Relaxed structures: Sr2Ta2O7

Shear strain was applied to Sr2Ta2O7 between [100] and [001]. The strain is the decrease of the right angle between them, in hundredths of a radian. Only the atoms relaxed in the strained cells.

Sr2Ta2O7 (Cmcm), +1.12% shear strain between [100] and [001], relaxed in r2SCAN:
{"group": "C2/c", "cell": {"a": 3.958, "b": 27.317, "c": 5.702, "beta": 90.64}, "sites": [["O", "4a", 0, 0, 0], ["O", "4e", 0, 0.3507, 0.25], ["O", "4e", 0, 0.453, 0.75], ["O", "8f", 0.0001, 0.0992, 0.508], ["O", "8f", 0.0003, 0.2063, 0.5119], ["Sr", "4e", 0, 0.2864, 0.75], ["Sr", "4e", 0, 0.4467, 0.25], ["Ta", "4e", 0, 0.055, 0.25], ["Ta", "4e", 0, 0.1597, 0.75]]}

Sr2Ta2O7 (Cmcm), +1.12% shear strain between [100] and [001], relaxed in PBEsol:
{"group": "C2/c", "cell": {"a": 3.946, "b": 27.259, "c": 5.678, "beta": 90.64}, "sites": [["O", "4a", 0, 0, 0], ["O", "4e", 0, 0.3509, 0.25], ["O", "4e", 0, 0.4533, 0.75], ["O", "8f", 0.0001, 0.0992, 0.5091], ["O", "8f", 0.0003, 0.2065, 0.5105], ["Sr", "4e", 0, 0.2853, 0.75], ["Sr", "4e", 0, 0.4464, 0.25], ["Ta", "4e", 0, 0.0548, 0.25], ["Ta", "4e", 0, 0.1596, 0.75]]}

Sr2Ta2O7 (Cmcm), +2.25% shear strain between [100] and [001], relaxed in r2SCAN:
{"group": "C2/c", "cell": {"a": 3.958, "b": 27.317, "c": 5.702, "beta": 91.29}, "sites": [["O", "4a", 0, 0, 0], ["O", "4e", 0, 0.3507, 0.25], ["O", "4e", 0, 0.453, 0.75], ["O", "8f", 0.0003, 0.0992, 0.5079], ["O", "8f", 0.0007, 0.2063, 0.5119], ["Sr", "4e", 0, 0.2864, 0.75], ["Sr", "4e", 0, 0.4467, 0.25], ["Ta", "4e", 0, 0.055, 0.25], ["Ta", "4e", 0, 0.1597, 0.75]]}

Sr2Ta2O7 (Cmcm), +2.25% shear strain between [100] and [001], relaxed in PBEsol:
{"group": "C2/c", "cell": {"a": 3.946, "b": 27.259, "c": 5.679, "beta": 91.29}, "sites": [["O", "4a", 0, 0, 0], ["O", "4e", 0, 0.3509, 0.75], ["O", "4e", 0, 0.4533, 0.25], ["O", "8f", 0.0002, 0.0992, 0.0091], ["O", "8f", 0.0007, 0.2065, 0.0106], ["Sr", "4e", 0, 0.2853, 0.25], ["Sr", "4e", 0, 0.4464, 0.75], ["Ta", "4e", 0, 0.0547, 0.75], ["Ta", "4e", 0, 0.1595, 0.25]]}

Sr2Ta2O7 (Cmcm), +3.38% shear strain between [100] and [001], relaxed in r2SCAN:
{"group": "C2/c", "cell": {"a": 3.958, "b": 27.317, "c": 5.703, "beta": 91.94}, "sites": [["O", "4a", 0, 0, 0], ["O", "4e", 0, 0.3507, 0.25], ["O", "4e", 0, 0.453, 0.75], ["O", "8f", 0.0004, 0.0992, 0.5079], ["O", "8f", 0.001, 0.2063, 0.5121], ["Sr", "4e", 0, 0.2864, 0.75], ["Sr", "4e", 0, 0.4467, 0.25], ["Ta", "4e", 0, 0.055, 0.25], ["Ta", "4e", 0, 0.1597, 0.75]]}

Sr2Ta2O7 (Cmcm), +3.38% shear strain between [100] and [001], relaxed in PBEsol:
{"group": "C2/c", "cell": {"a": 3.947, "b": 27.259, "c": 5.679, "beta": 91.94}, "sites": [["O", "4a", 0, 0, 0], ["O", "4e", 0, 0.3509, 0.75], ["O", "4e", 0, 0.4533, 0.25], ["O", "8f", 0.0003, 0.0992, 0.009], ["O", "8f", 0.001, 0.2065, 0.0107], ["Sr", "4e", 0, 0.2853, 0.25], ["Sr", "4e", 0, 0.4464, 0.75], ["Ta", "4e", 0, 0.0548, 0.75], ["Ta", "4e", 0, 0.1595, 0.25]]}
